Relaxed structures: YSb

In YSb, a fraction x of the Sb atoms was replaced by As. Every composition used one cell of 8 atoms with 4 of these sites, and the atoms and the lattice relaxed.

YSb (Fm-3m), relaxed in MS-PBEl (VASP):
{"group": "Fm-3m", "cell": {"a": 6.205}, "sites": [["Sb", "4b", 0, 0, 0.5], ["Y", "4a", 0, 0, 0]]}

YSb (Fm-3m), relaxed in LAK (VASP):
{"group": "Fm-3m", "cell": {"a": 6.287}, "sites": [["Sb", "4b", 0, 0, 0.5], ["Y", "4a", 0, 0, 0]]}

YSb (Fm-3m), relaxed in vdW-DF-C09 (SIESTA):
{"group": "Fm-3m", "cell": {"a": 6.126}, "sites": [["Sb", "4b", 0, 0, 0.5], ["Y", "4a", 0, 0, 0]]}

Y4Sb3As (Pm-3m), relaxed in PBEsol (Quantum ESPRESSO):
{"group": "Pm-3m", "cell": {"a": 6.032}, "sites": [["As", "1b", 0.5, 0.5, 0.5], ["Sb", "3d", 0, 0, 0.5], ["Y", "1a", 0, 0, 0], ["Y", "3c", 0, 0.5, 0.5]]}

Y4Sb3As (Pm-3m), relaxed in vdW-DF-C09 (SIESTA):
{"group": "Pm-3m", "cell": {"a": 6.046}, "sites": [["As", "1b", 0.5, 0.5, 0.5], ["Sb", "3d", 0, 0, 0.5], ["Y", "1a", 0, 0, 0], ["Y", "3c", 0, 0.5, 0.5]]}

Y2SbAs (P4/mmm), relaxed in LDA (VASP):
{"group": "P4/mmm", "cell": {"a": 4.169, "c": 5.901}, "sites": [["As", "1b", 0, 0, 0.5], ["Sb", "1c", 0.5, 0.5, 0], ["Y", "1a", 0, 0, 0], ["Y", "1d", 0.5, 0.5, 0.5]]}

Y2SbAs (P4/mmm), relaxed in MS-PBEl (VASP):
{"group": "P4/mmm", "cell": {"a": 4.262, "c": 6.036}, "sites": [["As", "1b", 0, 0, 0.5], ["Sb", "1c", 0.5, 0.5, 0], ["Y", "1a", 0, 0, 0], ["Y", "1d", 0.5, 0.5, 0.5]]}

Y2SbAs (P4/mmm), relaxed in LAK (VASP):
{"group": "P4/mmm", "cell": {"a": 4.31, "c": 6.106}, "sites": [["As", "1b", 0, 0, 0.5], ["Sb", "1c", 0.5, 0.5, 0], ["Y", "1a", 0, 0, 0], ["Y", "1d", 0.5, 0.5, 0.5]]}

Y2SbAs (P4/mmm), relaxed in vdW-DF-C09 (SIESTA):
{"group": "P4/mmm", "cell": {"a": 4.212, "c": 5.961}, "sites": [["As", "1b", 0, 0, 0.5], ["Sb", "1c", 0.5, 0.5, 0], ["Y", "1a", 0, 0, 0], ["Y", "1d", 0.5, 0.5, 0.5]]}

Y4SbAs3 (Pm-3m), relaxed in PBEsol (Quantum ESPRESSO):
{"group": "Pm-3m", "cell": {"a": 5.849}, "sites": [["As", "3c", 0, 0.5, 0.5], ["Sb", "1a", 0, 0, 0], ["Y", "1b", 0.5, 0.5, 0.5], ["Y", "3d", 0, 0, 0.5]]}

Y4SbAs3 (Pm-3m), relaxed in vdW-DF-C09 (SIESTA):
{"group": "Pm-3m", "cell": {"a": 5.864}, "sites": [["As", "3c", 0, 0.5, 0.5], ["Sb", "1a", 0, 0, 0], ["Y", "1b", 0.5, 0.5, 0.5], ["Y", "3d", 0, 0, 0.5]]}

YAs (Fm-3m), relaxed in MS-PBEl (VASP):
{"group": "Fm-3m", "cell": {"a": 5.837}, "sites": [["As", "4b", 0, 0, 0.5], ["Y", "4a", 0, 0, 0]]}

YAs (Fm-3m), relaxed in LAK (VASP):
{"group": "Fm-3m", "cell": {"a": 5.886}, "sites": [["As", "4b", 0, 0, 0.5], ["Y", "4a", 0, 0, 0]]}

YAs (Fm-3m), relaxed in vdW-DF-C09 (SIESTA):
{"group": "Fm-3m", "cell": {"a": 5.764}, "sites": [["As", "4b", 0, 0, 0.5], ["Y", "4a", 0, 0, 0]]}
